Relaxed structures: TiWMoNi

In TiWMoNi, every Mo atom was replaced by Cu or Ru. Each began in the structure of TiWMoNi, and the atoms and the lattice relaxed within its symmetry.

TiWMoNi (F-43m), relaxed in PBEsol (our DFT code):
{"group": "F-43m", "cell": {"a": 6.11}, "sites": [["Mo", "4a", 0, 0, 0], ["Ni", "4b", 0, 0, 0.5], ["Ti", "4c", 0.25, 0.25, 0.25], ["W", "4d", 0.25, 0.25, 0.75]]}

TiWMoNi (F-43m), relaxed in rSCAN (VASP):
{"group": "F-43m", "cell": {"a": 6.134}, "sites": [["Mo", "4a", 0, 0, 0], ["Ni", "4b", 0, 0, 0.5], ["Ti", "4c", 0.25, 0.25, 0.25], ["W", "4d", 0.25, 0.25, 0.75]]}

TiWCuNi (F-43m), spin-polarized, unstable to distortion according to a learned potential, relaxed in PBE (VASP):
{"group": "F-43m", "cell": {"a": 6.057}, "sites": [["Cu", "4a", 0, 0, 0], ["Ni", "4b", 0, 0, 0.5], ["Ti", "4c", 0.25, 0.25, 0.25], ["W", "4d", 0.25, 0.25, 0.75]]}

TiWRuNi (F-43m), unstable to distortion according to a learned potential, relaxed in PBEsol (our DFT code):
{"group": "F-43m", "cell": {"a": 6.049}, "sites": [["Ni", "4b", 0, 0, 0.5], ["Ru", "4a", 0, 0, 0], ["Ti", "4c", 0.25, 0.25, 0.25], ["W", "4d", 0.25, 0.25, 0.75]]}

TiWRuNi (F-43m), unstable to distortion according to a learned potential, relaxed in PBE (VASP):
{"group": "F-43m", "cell": {"a": 6.119}, "sites": [["Ni", "4b", 0, 0, 0.5], ["Ru", "4a", 0, 0, 0], ["Ti", "4c", 0.25, 0.25, 0.25], ["W", "4d", 0.25, 0.25, 0.75]]}

TiWRuNi (F-43m), unstable to distortion according to a learned potential, relaxed in rSCAN (VASP):
{"group": "F-43m", "cell": {"a": 6.066}, "sites": [["Ni", "4b", 0, 0, 0.5], ["Ru", "4a", 0, 0, 0], ["Ti", "4c", 0.25, 0.25, 0.25], ["W", "4d", 0.25, 0.25, 0.75]]}

TiWCuNi (F-43m), held on the lattice of TiWMoNi, spin-polarized, relaxed in PBEsol (our DFT code):
{"group": "F-43m", "cell": {"a": 6.11}, "sites": [["Cu", "4a", 0, 0, 0], ["Ni", "4b", 0, 0, 0.5], ["Ti", "4c", 0.25, 0.25, 0.25], ["W", "4d", 0.25, 0.25, 0.75]]}

TiWCuNi (F-43m), held on the lattice of TiWMoNi, spin-polarized, relaxed in PBE (VASP):
{"group": "F-43m", "cell": {"a": 6.183}, "sites": [["Cu", "4a", 0, 0, 0], ["Ni", "4b", 0, 0, 0.5], ["Ti", "4c", 0.25, 0.25, 0.25], ["W", "4d", 0.25, 0.25, 0.75]]}
